Relaxed structures: Pt3Ni5

In Pt3Ni5, one Pt atom in 12 (next to 8 Ni and 4 Pt) was replaced by Co, Pd or Au. All runs used one cell of 32 atoms, in which the atoms and the lattice relaxed.

Pt3Ni5 (Cmmm), spin-polarized, relaxed in r2SCAN:
{"group": "Cmmm", "cell": {"a": 7.201, "b": 7.465, "c": 3.734}, "sites": [["Ni", "2a", 0, 0, 0], ["Ni", "4e", 0.25, 0.25, 0], ["Ni", "4h", 0.2496, 0.5, 0.5], ["Pt", "2b", 0, 0.5, 0], ["Pt", "4j", 0, 0.2387, 0.5]]}

Co substituting for Pt (next to 8 Ni and 4 Pt) in Pt3Ni5 (Cmmm), 1 in 12, spin-polarized, relaxed in r2SCAN:
{"group": "Fmmm", "cell": {"a": 7.425, "b": 14.428, "c": 14.823}, "sites": [["Co", "4a", 0, 0, 0], ["Ni", "8h", 0, 0.2473, 0], ["Ni", "8i", 0, 0, 0.2492], ["Ni", "16k", 0.25, 0.1243, 0.25], ["Ni", "16m", 0, 0.1242, 0.1215], ["Ni", "16m", 0, 0.1246, 0.3753], ["Ni", "16o", 0.2445, 0.1232, 0], ["Pt", "4b", 0, 0, 0.5], ["Pt", "8c", 0, 0.25, 0.25], ["Pt", "16j", 0.25, 0.25, 0.119], ["Pt", "16n", 0.2453, 0, 0.1285]]}

Co substituting for Pt (next to 8 Ni and 4 Pt) in Pt3Ni5 (Cmmm), 1 in 12, spin-polarized, relaxed in PBEsol:
{"group": "Fmmm", "cell": {"a": 7.345, "b": 14.393, "c": 14.702}, "sites": [["Co", "4b", 0, 0, 0.5], ["Ni", "8h", 0, 0.2494, 0], ["Ni", "8i", 0, 0, 0.2493], ["Ni", "16k", 0.25, 0.1239, 0.25], ["Ni", "16m", 0, 0.1241, 0.3779], ["Ni", "16m", 0, 0.1242, 0.1251], ["Ni", "16o", 0.2431, 0.1231, 0.5], ["Pt", "4a", 0, 0, 0], ["Pt", "8c", 0, 0.25, 0.25], ["Pt", "16j", 0.25, 0.25, 0.1191], ["Pt", "16n", 0.244, 0, 0.3724]]}

Pd substituting for Pt (next to 8 Ni and 4 Pt) in Pt3Ni5 (Cmmm), 1 in 12, spin-polarized, relaxed in r2SCAN:
{"group": "Fmmm", "cell": {"a": 7.456, "b": 14.42, "c": 14.921}, "sites": [["Ni", "8h", 0, 0.2474, 0], ["Ni", "8i", 0, 0, 0.2491], ["Ni", "16k", 0.25, 0.1252, 0.25], ["Ni", "16m", 0, 0.125, 0.1255], ["Ni", "16m", 0, 0.1251, 0.3754], ["Ni", "16o", 0.2488, 0.125, 0.5], ["Pd", "4a", 0, 0, 0], ["Pt", "4b", 0, 0, 0.5], ["Pt", "8c", 0, 0.25, 0.25], ["Pt", "16j", 0.25, 0.25, 0.1193], ["Pt", "16n", 0.25, 0, 0.3694]]}

Pd substituting for Pt (next to 8 Ni and 4 Pt) in Pt3Ni5 (Cmmm), 1 in 12, spin-polarized, relaxed in PBEsol:
{"group": "Fmmm", "cell": {"a": 7.371, "b": 14.412, "c": 14.785}, "sites": [["Ni", "8h", 0, 0.2489, 0.5], ["Ni", "8i", 0, 0, 0.2503], ["Ni", "16k", 0.25, 0.125, 0.25], ["Ni", "16m", 0, 0.125, 0.1249], ["Ni", "16m", 0, 0.125, 0.3744], ["Ni", "16o", 0.2492, 0.1251, 0], ["Pd", "4b", 0, 0, 0.5], ["Pt", "4a", 0, 0, 0], ["Pt", "8c", 0, 0.25, 0.25], ["Pt", "16j", 0.25, 0.25, 0.1195], ["Pt", "16n", 0.2496, 0, 0.3697]]}

Au substituting for Pt (next to 8 Ni and 4 Pt) in Pt3Ni5 (Cmmm), 1 in 12, spin-polarized, relaxed in r2SCAN:
{"group": "Fmmm", "cell": {"a": 7.465, "b": 14.454, "c": 14.963}, "sites": [["Au", "4a", 0, 0, 0], ["Ni", "8h", 0, 0.2463, 0], ["Ni", "8i", 0, 0, 0.2487], ["Ni", "16k", 0.25, 0.1258, 0.25], ["Ni", "16m", 0, 0.1255, 0.1273], ["Ni", "16m", 0, 0.1255, 0.3755], ["Ni", "16o", 0.2449, 0.1261, 0.5], ["Pt", "4b", 0, 0, 0.5], ["Pt", "8c", 0, 0.25, 0.25], ["Pt", "16j", 0.25, 0.25, 0.1194], ["Pt", "16n", 0.2475, 0, 0.3682]]}

Au substituting for Pt (next to 8 Ni and 4 Pt) in Pt3Ni5 (Cmmm), 1 in 12, spin-polarized, relaxed in PBEsol:
{"group": "Fmmm", "cell": {"a": 7.388, "b": 14.427, "c": 14.825}, "sites": [["Au", "4a", 0, 0, 0], ["Ni", "8h", 0, 0.2481, 0], ["Ni", "8i", 0, 0, 0.2492], ["Ni", "16k", 0.25, 0.1255, 0.25], ["Ni", "16m", 0, 0.1254, 0.3752], ["Ni", "16m", 0, 0.1254, 0.127], ["Ni", "16o", 0.2457, 0.126, 0.5], ["Pt", "4b", 0, 0, 0.5], ["Pt", "8c", 0, 0.25, 0.25], ["Pt", "16j", 0.25, 0.25, 0.1196], ["Pt", "16n", 0.2478, 0, 0.3685]]}
